Crystal record: BeCd2HgS4 (Pm)

BeCd2HgS4 was modelled from BeCd2HgTe4 (Pm; itself made from CdTe by substitution) by replacing Te by S.

How was it computed?
VASP relaxed the cell in PBE, with PBE PAW potentials (Be, S, Cd, Hg), a 450 eV cutoff, Gaussian smearing of 0.02 eV. That geometry also served for the hybrid HSE06@PBE (GPAW). A copy was also relaxed with the machine-learned potential PET-OMAD-S.

Computing times, on virtual CPUs of a shared server
Method | k-points | One run
PBE (VASP) | 5×7×3 | not given
SCAN (VASP) | 5×7×3 | not given
HSE06@PBE (GPAW) | 3×4×2 | 5.7 min on 2 CPUs
PET-OMAD-S | n/a | under 1 s on 1 CPU
One run is the wall time to compute the 8-atom cell from scratch, at fixed geometry with those k-points, plus any analysis of its bands, orbitals and charges, which differs between methods.

Spin-orbit coupling is left out of the properties listed below, though the crystal holds Hg. The formation energy's elemental references include the S8 molecule.

What does the calculation predict?
Property | Method and value
Band gap (eV) | PBE gives 1.00, HSE06@PBE gives 1.88
Formation energy (eV/atom) | PBE gives −0.553, PET-OMAD-S gives −0.594
Volume per atom (Å³) | PBE gives 22.83, PET-OMAD-S gives 21.68
Bulk modulus (GPa) | PBE gives 58, PET-OMAD-S gives 64
Harmonic-mean electron mass (m_e) | PBE gives 0.148
Harmonic-mean hole mass (m_e) | PBE gives 0.33

In PBE the gap is direct; the valence edge is mainly S p; the conduction edge is mainly S s, Cd s and Hg s.

What is known of its stability?
At 0 K, PBE finds no imaginary vibration at the zone centre.

Where are the atoms?
The crystal is monoclinic (Pm). Its primitive cell in fractional coordinates:
a, b, c = 5.747, 3.961, 8.023 Å; α, β, γ = 90°, 89.94°, 90°
Be 0.4861 0.5 0.7503
Cd 0.9991 0 0.5251
Cd 0.5018 0.5 0.2517
S 0.6778 0 0.7472
S 0.7763 0 0.2519
S 0.2795 0.5 0.5328
S 0.2847 0.5 0.9699
Hg 0.9948 0 0.9711